Relaxed structures: RuAl

In RuAl, every Al atom was replaced by Ag or Pt. Each began in the structure of RuAl, and the atoms and the lattice relaxed within its symmetry.

RuAg (Pm-3m), unstable to distortion according to a learned potential, relaxed in mBEEF (VASP):
{"group": "Pm-3m", "cell": {"a": 3.111}, "sites": [["Ag", "1b", 0.5, 0.5, 0.5], ["Ru", "1a", 0, 0, 0]]}

RuAg (Pm-3m), unstable to distortion according to a learned potential, relaxed in r2SCAN+SOC (VASP):
{"group": "Pm-3m", "cell": {"a": 3.129}, "sites": [["Ag", "1b", 0.5, 0.5, 0.5], ["Ru", "1a", 0, 0, 0]]}

RuPt (Pm-3m), unstable to distortion according to a learned potential, relaxed in AM05 (VASP):
{"group": "Pm-3m", "cell": {"a": 3.063}, "sites": [["Pt", "1b", 0.5, 0.5, 0.5], ["Ru", "1a", 0, 0, 0]]}

RuPt (Pm-3m), unstable to distortion according to a learned potential, relaxed in mBEEF (VASP):
{"group": "Pm-3m", "cell": {"a": 3.058}, "sites": [["Pt", "1b", 0.5, 0.5, 0.5], ["Ru", "1a", 0, 0, 0]]}

RuPt (Pm-3m), unstable to distortion according to a learned potential, relaxed in r2SCAN+SOC (VASP):
{"group": "Pm-3m", "cell": {"a": 3.092}, "sites": [["Pt", "1b", 0.5, 0.5, 0.5], ["Ru", "1a", 0, 0, 0]]}

RuPt (Pm-3m), held on the lattice of RuAl, relaxed in mBEEF (VASP):
{"group": "Pm-3m", "cell": {"a": 2.965}, "sites": [["Pt", "1b", 0.5, 0.5, 0.5], ["Ru", "1a", 0, 0, 0]]}

RuPt (Pm-3m), held on the lattice of RuAl, relaxed in r2SCAN+SOC (VASP):
{"group": "Pm-3m", "cell": {"a": 2.985}, "sites": [["Pt", "1b", 0.5, 0.5, 0.5], ["Ru", "1a", 0, 0, 0]]}
